Relaxed structures: HgZn2Se3

Films of HgZn2Se3 with (010) faces were cut to different thicknesses. Each has the bulk's composition, and bare surfaces. Indices refer to the conventional cell of the ordered crystal (Cc). On the cubic axes of the simpler crystal in which Zn and Hg aren't told apart, (010) is of the type {110}. The in-plane lattice was held at the bulk's, and all atoms relaxed.

HgZn2Se3 (Cc), relaxed in PBEsol:
{"group": "Cc", "cell": {"a": 7.084, "b": 12.309, "c": 7.074, "beta": 109.19}, "sites": [["Hg", "4a", 0.0003, 0.0875, 0.0001], ["Se", "4a", 0.3609, 0.406, 0.1055], ["Se", "4a", 0.364, 0.2376, 0.6295], ["Se", "4a", 0.3946, 0.0818, 0.1317], ["Zn", "4a", 0.4979, 0.2456, 0.9966], ["Zn", "4a", 0.4982, 0.0829, 0.4979]]}

The (010) surface of HgZn2Se3 (Cc), 6.2 Å film, relaxed in HSE06:
12
Lattice="7.1524 -0.0021 0 -2.356 6.7617 0 0 0 17.1417" pbc="T T F"
Se 0.067 2.653 6.412
Se 2.298 5.797 6.413
Hg 6.917 0.148 6.898
Zn 2.244 3.471 6.973
Se 3.787 2.371 8.458
Zn -1.01 3.242 8.571
Zn 1.388 6.622 8.571
Se -0.967 5.753 8.684
Zn 6.998 0.089 10.169
Hg 2.162 3.53 10.244
Se -0.1 2.417 10.729
Se 2.465 6.032 10.73

The (010) surface of HgZn2Se3 (Cc), 6.2 Å film, relaxed in PBEsol:
12
Lattice="7.0735 0 0 -2.328 6.6903 0 0 0 17.1417" pbc="T T F"
Se 0.057 2.638 6.42
Se 2.259 5.741 6.421
Hg 6.84 0.149 6.964
Zn 2.205 3.446 7.018
Se 3.767 2.332 8.436
Zn -0.98 3.194 8.571
Zn 1.393 6.54 8.571
Se -0.933 5.677 8.705
Zn 6.906 0.101 10.123
Hg 2.139 3.495 10.177
Se -0.114 2.396 10.721
Se 2.43 5.984 10.722

The (010) surface of HgZn2Se3 (Cc), 6.2 Å film, relaxed in r2SCAN:
12
Lattice="7.1129 0.0033 0 -2.3378 6.7359 0 0 0 17.1417" pbc="T T F"
Se 0.068 2.657 6.418
Se 2.277 5.772 6.42
Hg 6.877 0.157 6.93
Zn 2.227 3.467 6.995
Se 3.783 2.353 8.428
Zn -0.995 3.224 8.571
Zn 1.392 6.593 8.571
Se -0.943 5.719 8.714
Zn 6.952 0.101 10.147
Hg 2.152 3.523 10.212
Se -0.11 2.403 10.721
Se 2.456 6.027 10.724

The (010) surface of HgZn2Se3 (Cc), 12.3 Å film, relaxed in HSE06:
24
Lattice="7.1524 -0.0021 0 -2.356 6.7617 0 0 0 23.2971" pbc="T T F"
Se 0.024 2.667 6.322
Se 2.256 5.838 6.391
Hg 6.86 0.195 6.979
Zn 2.142 3.532 7.025
Se 3.722 2.418 8.446
Zn -1.109 3.336 8.385
Zn 1.267 6.675 8.465
Se -1.051 5.798 8.715
Se -0.012 2.397 10.438
Se 2.465 5.998 10.574
Hg 2.474 3.338 10.658
Zn -2.298 6.697 10.677
Hg -1.102 3.339 12.639
Zn 1.278 6.696 12.62
Se -1.111 5.999 12.723
Se 3.564 2.396 12.859
Se 2.525 5.796 14.582
Zn -2.309 6.676 14.832
Se 0.146 2.419 14.852
Zn 2.467 3.335 14.912
Hg 3.284 0.196 16.318
Zn 5.719 3.531 16.272
Se -1.32 5.839 16.906
Se 3.6 2.666 16.975

The (010) surface of HgZn2Se3 (Cc), 12.3 Å film, relaxed in PBEsol:
24
Lattice="7.0735 0 0 -2.328 6.6903 0 0 0 23.2971" pbc="T T F"
Se 0.022 2.651 6.358
Se 2.219 5.778 6.433
Hg 6.78 0.2 7.067
Zn 2.106 3.505 7.107
Zn -1.089 3.294 8.41
Se 3.693 2.385 8.473
Zn 1.262 6.601 8.496
Se -1.023 5.723 8.769
Se -0.019 2.365 10.439
Se 2.442 5.948 10.582
Hg 2.447 3.307 10.662
Zn -2.271 6.626 10.692
Hg -1.09 3.307 12.636
Zn 1.266 6.626 12.605
Se -1.095 5.948 12.716
Se 3.518 2.365 12.858
Se 2.513 5.723 14.528
Se 0.156 2.385 14.824
Zn -2.274 6.601 14.801
Zn 2.448 3.293 14.887
Hg 3.243 0.2 16.23
Zn 5.643 3.505 16.19
Se 3.559 2.651 16.939
Se -1.318 5.778 16.864

The (010) surface of HgZn2Se3 (Cc), 12.3 Å film, relaxed in r2SCAN:
24
Lattice="7.1129 0.0033 0 -2.3378 6.7359 0 0 0 23.2971" pbc="T T F"
Se 0.025 2.671 6.332
Se 2.232 5.814 6.41
Hg 6.819 0.205 7.018
Zn 2.121 3.529 7.06
Se 3.709 2.405 8.437
Zn -1.1 3.319 8.389
Zn 1.265 6.649 8.477
Se -1.031 5.762 8.749
Se -0.01 2.377 10.423
Se 2.457 5.994 10.576
Hg 2.478 3.332 10.665
Zn -2.28 6.671 10.684
Hg -1.078 3.33 12.632
Zn 1.276 6.673 12.613
Se -1.099 5.993 12.721
Se 3.546 2.378 12.875
Se 2.525 5.763 14.548
Zn -2.291 6.648 14.82
Se 0.152 2.403 14.86
Zn 2.457 3.32 14.908
Zn 5.677 3.531 16.237
Hg 3.263 0.204 16.279
Se -1.324 5.813 16.887
Se 3.581 2.673 16.965

The (010) surface of HgZn2Se3 (Cc), 18.5 Å film, relaxed in HSE06:
36
Lattice="7.1524 -0.0021 0 -2.356 6.7617 0 0 0 29.4525" pbc="T T F"
Se -0.002 2.688 6.297
Se 2.23 5.854 6.364
Hg 6.834 0.214 6.935
Zn 2.121 3.547 6.989
Se 3.702 2.431 8.406
Zn -1.128 3.35 8.369
Zn 1.248 6.688 8.445
Se -1.074 5.815 8.668
Se -0.05 2.42 10.433
Hg 2.436 3.356 10.594
Se 2.441 6.015 10.558
Zn -2.324 6.719 10.616
Se -1.119 6.003 12.646
Zn 1.259 6.712 12.624
Hg -1.115 3.343 12.685
Se 3.548 2.407 12.792
Se 2.505 5.817 14.576
Zn -2.332 6.719 14.676
Zn 2.423 3.337 14.776
Se 0.107 2.437 14.876
Se -1.207 5.789 16.66
Se 3.635 2.621 16.806
Zn -1.139 3.332 16.828
Hg 1.283 6.723 16.767
Zn 2.43 3.337 18.836
Se 0.043 2.635 18.894
Hg -2.319 6.738 18.858
Se 2.348 5.8 19.02
Se 3.68 2.433 20.784
Zn -1.151 3.308 21.008
Se -1.052 5.813 21.046
Zn 1.27 6.73 21.083
Zn 6.875 0.165 22.463
Hg 2.08 3.595 22.517
Se -0.169 2.474 23.088
Se 2.396 6.068 23.155

The (010) surface of HgZn2Se3 (Cc), 18.5 Å film, relaxed in PBEsol:
36
Lattice="7.0735 0 0 -2.328 6.6903 0 0 0 29.4525" pbc="T T F"
Se -0.003 2.673 6.364
Se 2.192 5.794 6.44
Hg 6.755 0.22 7.054
Zn 2.086 3.519 7.104
Zn -1.106 3.308 8.426
Se 3.675 2.396 8.462
Zn 1.244 6.613 8.511
Se -1.046 5.741 8.752
Se -0.056 2.387 10.465
Hg 2.411 3.324 10.626
Se 2.417 5.964 10.601
Zn -2.297 6.646 10.662
Zn 1.246 6.642 12.644
Hg -1.101 3.309 12.708
Se -1.104 5.951 12.669
Se 3.501 2.378 12.819
Se 2.482 5.751 14.565
Zn -2.308 6.649 14.675
Zn 2.392 3.304 14.777
Se 0.109 2.406 14.888
Se -1.2 5.723 16.633
Hg 1.272 6.654 16.744
Se 3.597 2.605 16.783
Zn -1.127 3.297 16.808
Zn 2.404 3.301 18.791
Hg -2.289 6.669 18.827
Se 0.044 2.619 18.851
Se 2.317 5.732 18.987
Se 3.655 2.396 20.7
Zn -1.129 3.267 20.941
Se -1.025 5.741 20.99
Zn 1.267 6.653 21.027
Zn 6.787 0.174 22.349
Hg 2.054 3.565 22.398
Se -0.18 2.449 23.013
Se 2.37 6.018 23.088

The (010) surface of HgZn2Se3 (Cc), 18.5 Å film, relaxed in r2SCAN:
36
Lattice="7.1129 0.0033 0 -2.3378 6.7359 0 0 0 29.4525" pbc="T T F"
Se -0.001 2.694 6.316
Se 2.205 5.83 6.395
Hg 6.792 0.226 6.983
Zn 2.1 3.543 7.035
Se 3.689 2.417 8.407
Zn -1.119 3.334 8.383
Zn 1.246 6.662 8.469
Se -1.055 5.781 8.71
Se -0.052 2.401 10.427
Hg 2.436 3.35 10.608
Se 2.431 6.012 10.572
Zn -2.307 6.693 10.631
Zn 1.256 6.69 12.629
Hg -1.091 3.332 12.691
Se -1.109 5.995 12.651
Se 3.527 2.391 12.816
Se 2.5 5.787 14.558
Zn -2.317 6.69 14.672
Zn 2.408 3.324 14.78
Se 0.112 2.417 14.895
Se -1.198 5.758 16.637
Se 3.617 2.629 16.801
Zn -1.132 3.32 16.823
Hg 1.297 6.701 16.761
Zn 2.418 3.327 18.821
Hg -2.289 6.716 18.844
Se 0.044 2.642 18.88
Se 2.336 5.77 19.025
Se 3.67 2.414 20.742
Zn -1.142 3.292 20.984
Se -1.036 5.783 21.046
Zn 1.269 6.704 21.07
Zn 6.826 0.177 22.418
Hg 2.067 3.592 22.47
Se -0.182 2.461 23.058
Se 2.386 6.064 23.136
